Relaxed structures: Rb2MnI6

In Rb2MnI6, a fraction x of the Rb atoms was replaced by Cs. Every composition used one cell of 9 atoms with 2 of these sites, and the atoms and the lattice relaxed.

Rb2MnI6 (Fm-3m), spin-polarized, relaxed in AM05+U (VASP):
{"group": "Fm-3m", "cell": {"a": 11.335}, "sites": [["I", "24e", 0, 0, 0.2462], ["Mn", "4a", 0, 0, 0], ["Rb", "8c", 0.25, 0.25, 0.25]]}

Rb2MnI6 (Fm-3m), spin-polarized, relaxed in r2SCAN+rVV10 (our DFT code):
{"group": "Fm-3m", "cell": {"a": 11.155}, "sites": [["I", "24e", 0, 0, 0.2426], ["Mn", "4a", 0, 0, 0], ["Rb", "8c", 0.25, 0.25, 0.25]]}

Rb2MnI6 (Fm-3m), spin-polarized, relaxed in MS0 (VASP):
{"group": "Fm-3m", "cell": {"a": 11.453}, "sites": [["I", "24e", 0, 0, 0.2347], ["Mn", "4a", 0, 0, 0], ["Rb", "8c", 0.25, 0.25, 0.25]]}

Rb2MnI6 (Fm-3m), spin-polarized, relaxed in HSE06 (our DFT code):
{"group": "Fm-3m", "cell": {"a": 11.417}, "sites": [["I", "24e", 0, 0, 0.2393], ["Mn", "4a", 0, 0, 0], ["Rb", "8c", 0.25, 0.25, 0.25]]}

Rb2MnI6 (Fm-3m), spin-polarized, relaxed in WC (SIESTA):
{"group": "Fm-3m", "cell": {"a": 10.927}, "sites": [["I", "24e", 0, 0, 0.2446], ["Mn", "4a", 0, 0, 0], ["Rb", "8c", 0.25, 0.25, 0.25]]}

CsRbMnI6 (F-43m), spin-polarized, relaxed in PBEsol (our DFT code):
{"group": "F-43m", "cell": {"a": 11.133}, "sites": [["Cs", "4d", 0.25, 0.25, 0.75], ["I", "24f", 0, 0, 0.2397], ["Mn", "4a", 0, 0, 0], ["Rb", "4c", 0.25, 0.25, 0.25]]}

CsRbMnI6 (F-43m), spin-polarized, relaxed in AM05+U (VASP):
{"group": "F-43m", "cell": {"a": 11.416}, "sites": [["Cs", "4d", 0.25, 0.25, 0.75], ["I", "24f", 0, 0, 0.245], ["Mn", "4a", 0, 0, 0], ["Rb", "4c", 0.25, 0.25, 0.25]]}

CsRbMnI6 (F-43m), spin-polarized, relaxed in r2SCAN+rVV10 (our DFT code):
{"group": "F-43m", "cell": {"a": 11.233}, "sites": [["Cs", "4d", 0.25, 0.25, 0.75], ["I", "24f", 0, 0, 0.2415], ["Mn", "4a", 0, 0, 0], ["Rb", "4c", 0.25, 0.25, 0.25]]}

CsRbMnI6 (F-43m), spin-polarized, relaxed in MS0 (VASP):
{"group": "F-43m", "cell": {"a": 11.549}, "sites": [["Cs", "4d", 0.25, 0.25, 0.75], ["I", "24f", 0, 0, 0.2331], ["Mn", "4a", 0, 0, 0], ["Rb", "4c", 0.25, 0.25, 0.25]]}

CsRbMnI6 (F-43m), spin-polarized, relaxed in HSE06 (VASP):
{"group": "F-43m", "cell": {"a": 11.515}, "sites": [["Cs", "4d", 0.25, 0.25, 0.75], ["I", "24f", 0, 0, 0.2376], ["Mn", "4a", 0, 0, 0], ["Rb", "4c", 0.25, 0.25, 0.25]]}

CsRbMnI6 (F-43m), spin-polarized, relaxed in WC (SIESTA):
{"group": "F-43m", "cell": {"a": 10.98}, "sites": [["Cs", "4d", 0.25, 0.25, 0.75], ["I", "24f", 0, 0, 0.2438], ["Mn", "4a", 0, 0, 0], ["Rb", "4c", 0.25, 0.25, 0.25]]}

Cs2MnI6 (Fm-3m), spin-polarized, relaxed in MS0 (VASP):
{"group": "Fm-3m", "cell": {"a": 11.639}, "sites": [["Cs", "8c", 0.25, 0.25, 0.25], ["I", "24e", 0, 0, 0.2316], ["Mn", "4a", 0, 0, 0]]}

Cs2MnI6 (Fm-3m), spin-polarized, relaxed in HSE06 (our DFT code):
{"group": "Fm-3m", "cell": {"a": 11.618}, "sites": [["Cs", "8c", 0.25, 0.25, 0.25], ["I", "24e", 0, 0, 0.2358], ["Mn", "4a", 0, 0, 0]]}
